Relaxed structures: Nb3V8Ru

The amount of Ta in Nb3V8Ru was varied, by putting it in place of one Nb atom (next to 3 Nb, 1 Ru and 12 V) in cells of 36 and 24 atoms. In each cell the atoms and the lattice relaxed.

Nb3V8Ru (R3m), relaxed in PBEsol:
{"group": "R3m", "cell": {"a": 4.965, "c": 24.155}, "sites": [["Nb", "3a", 0, 0, 0.0002], ["Nb", "3a", 0, 0, 0.4996], ["Nb", "3a", 0, 0, 0.8748], ["Ru", "3a", 0, 0, 0.3751], ["V", "3a", 0, 0, 0.1865], ["V", "3a", 0, 0, 0.6879], ["V", "9b", 0.0009, 0.5005, 0.9388], ["V", "9b", 0.1668, 0.3336, 0.7692]]}

Nb3V8Ru (R3m), relaxed in HSE06:
{"group": "R3m", "cell": {"a": 4.977, "c": 24.231}, "sites": [["Nb", "3a", 0, 0, 0.0003], ["Nb", "3a", 0, 0, 0.125], ["Nb", "3a", 0, 0, 0.5], ["Ru", "3a", 0, 0, 0.6253], ["V", "3a", 0, 0, 0.3119], ["V", "3a", 0, 0, 0.8138], ["V", "9b", 0.001, 0.5005, 0.564], ["V", "9b", 0.1668, 0.3337, 0.3945]]}

Ta substituting for Nb (next to 3 Nb, 1 Ru and 12 V) in Nb3V8Ru (R3m), 11.1% Ta, relaxed in r2SCAN:
36
Lattice="0 -2.8887 8.1079 0 8.6653 -0.0003 -7.504 4.3327 -0.0002" pbc="T T T"
Nb 0 -0.001 0.001
Nb -2.501 4.333 0.001
Nb -5.003 8.665 0.001
V -2.502 1.444 0.518
V -5.002 5.776 0.518
V 0 5.777 0.516
Ru -5.004 2.888 1.013
Ru 0 2.889 1.026
Ru -2.5 7.221 1.013
V -1.249 0.724 2.496
V -2.499 2.889 2.495
V -6.255 5.056 2.496
V -3.749 5.053 2.495
V -1.25 5.052 2.496
V -5.005 7.222 2.495
V 0 7.225 2.495
V -6.254 9.385 2.495
V -3.755 9.386 2.494
Nb -5.003 2.888 4.045
Ta 0 2.888 4.044
Nb -2.501 7.221 4.045
V 0 0.004 4.535
V -2.498 4.33 4.534
V -5.007 8.663 4.533
Nb -2.498 1.446 5.061
Nb -5.006 5.779 5.061
Nb 0 5.773 5.061
V -1.248 -0.722 6.623
V -5.002 1.441 6.621
V 0 1.441 6.618
V -6.256 3.611 6.623
V -3.75 3.613 6.621
V -1.253 3.611 6.616
V -2.502 5.774 6.62
V -6.251 7.944 6.616
V -3.754 7.945 6.62

Ta substituting for Nb (next to 3 Nb, 1 Ru and 12 V) in Nb3V8Ru (R3m), 11.1% Ta, relaxed in PBEsol:
36
Lattice="0 -2.8672 8.0452 0 8.6019 0.0001 -7.4495 4.3009 0" pbc="T T T"
Nb 0 -0.001 0.004
Nb -2.483 4.301 0.004
Nb -4.967 8.602 0.004
V -2.483 1.433 0.513
V -4.966 5.734 0.513
V 0 5.734 0.511
Ru -4.967 2.867 1.009
Ru 0 2.868 1.02
Ru -2.482 7.168 1.009
V -1.241 0.718 2.476
V -2.482 2.868 2.475
V -6.209 5.019 2.476
V -3.723 5.017 2.475
V -1.241 5.017 2.476
V -4.968 7.169 2.476
V 0 7.171 2.475
V -6.209 9.318 2.476
V -3.727 9.318 2.475
Nb -4.967 2.867 4.011
Ta 0 2.867 4.01
Nb -2.483 7.168 4.011
V 0 0.004 4.502
V -2.48 4.299 4.501
V -4.97 8.6 4.501
Nb -2.48 1.435 5.022
Nb -4.969 5.736 5.022
Nb 0 5.731 5.022
V -1.238 -0.715 6.57
V -4.966 1.43 6.569
V 0 1.43 6.567
V -6.211 3.585 6.57
V -3.722 3.587 6.569
V -1.245 3.586 6.565
V -2.484 5.731 6.569
V -6.205 7.887 6.565
V -3.727 7.888 6.569

Ta substituting for Nb (next to 3 Nb, 1 Ru and 12 V) in Nb3V8Ru (R3m), 11.1% Ta, relaxed in HSE06:
36
Lattice="0 -2.8743 8.0701 0 8.6206 -0.0008 -7.4662 4.3103 -0.0004" pbc="T T T"
V -2.489 1.436 0.516
V -4.977 5.746 0.516
V 0 5.746 0.515
Ru -4.978 2.873 1.001
Ru 0 2.874 1.013
Ru -2.488 7.183 1.001
V -1.241 0.718 2.486
V -2.488 2.876 2.485
V -6.225 5.028 2.485
V -3.729 5.026 2.485
V -1.246 5.027 2.485
V -4.978 7.187 2.485
V 0 7.188 2.485
V -6.22 9.337 2.485
V -3.737 9.336 2.485
Nb -4.978 2.873 4.034
Ta 0 2.873 4.032
Nb -2.489 7.184 4.034
V 0 0.003 4.509
V -2.486 4.309 4.508
V -4.98 8.619 4.508
Nb -2.486 1.438 5.042
Nb -4.98 5.749 5.041
Nb 0 5.744 5.041
V -1.243 -0.719 6.591
V -4.977 1.435 6.589
V 0 1.435 6.588
V -6.223 3.591 6.591
V -3.733 3.593 6.589
V -1.245 3.592 6.586
V -2.489 5.746 6.589
V -6.221 7.902 6.585
V -3.734 7.903 6.589
Nb -2.488 1.436 8.064
Nb -4.978 5.746 8.064
Nb 0 5.745 8.064

Ta substituting for Nb (next to 3 Nb, 1 Ru and 12 V) in Nb3V8Ru (R3m), 16.7% Ta, relaxed in r2SCAN:
24
Lattice="2.501 4.3318 0 -2.501 4.3318 0 0 2.8879 16.2127" pbc="T T T"
Nb 0 8.664 0.005
V 0 5.776 0.521
Ru 0 2.888 1.032
V -1.252 5.053 2.498
V 1.252 5.053 2.498
V 0 7.221 2.498
Ta 0 2.888 4.042
V 0 8.664 4.531
Nb 0 5.776 5.054
V 0 1.442 6.612
V -1.252 3.611 6.612
V 1.252 3.611 6.612
Nb 0 5.776 8.103
V 0 2.888 8.62
Ru 0 8.664 9.114
V 0 4.334 10.598
V -1.249 6.497 10.598
V 1.249 6.497 10.598
Nb 0 8.664 12.152
V 0 5.776 12.641
Nb 0 2.888 13.171
V -1.248 5.055 14.731
V 1.248 5.055 14.731
V 0 7.216 14.731

Ta substituting for Nb (next to 3 Nb, 1 Ru and 12 V) in Nb3V8Ru (R3m), 16.7% Ta, relaxed in PBEsol:
24
Lattice="2.4827 4.3001 0 -2.4827 4.3001 0 0 2.8667 16.089" pbc="T T T"
Nb 0 8.6 0.007
V 0 5.733 0.515
Ru 0 2.867 1.025
V -1.242 5.016 2.477
V 1.242 5.016 2.477
V 0 7.168 2.477
Ta 0 2.867 4.008
V 0 8.6 4.5
Nb 0 5.733 5.016
V 0 1.43 6.562
V -1.244 3.585 6.562
V 1.244 3.585 6.562
Nb 0 5.733 8.045
V 0 2.867 8.554
Ru 0 8.6 9.047
V 0 4.301 10.518
V -1.24 6.45 10.518
V 1.24 6.45 10.518
Nb 0 8.6 12.057
V 0 5.733 12.547
Nb 0 2.867 13.069
V -1.238 5.019 14.617
V 1.238 5.019 14.617
V 0 7.163 14.617

Ta substituting for Nb (next to 3 Nb, 1 Ru and 12 V) in Nb3V8Ru (R3m), 16.7% Ta, relaxed in HSE06:
24
Lattice="2.4883 4.3099 0 -2.4883 4.3099 0 0 2.8733 16.1418" pbc="T T T"
V 0 5.747 0.519
Ru 0 2.873 1.016
V -1.247 5.026 2.487
V 1.247 5.026 2.487
V 0 7.187 2.487
Ta 0 2.873 4.032
V 0 8.62 4.507
Nb 0 5.747 5.037
V 0 1.436 6.586
V -1.245 3.592 6.586
V 1.245 3.592 6.586
Nb 0 5.747 8.062
V 0 2.873 8.585
Ru 0 8.62 9.071
V 0 4.314 10.555
V -1.241 6.463 10.555
V 1.241 6.463 10.555
Nb 0 8.62 12.108
V 0 5.747 12.581
Nb 0 2.873 13.116
V -1.243 5.029 14.665
V 1.243 5.029 14.665
V 0 7.182 14.665
Nb 0 2.873 16.138
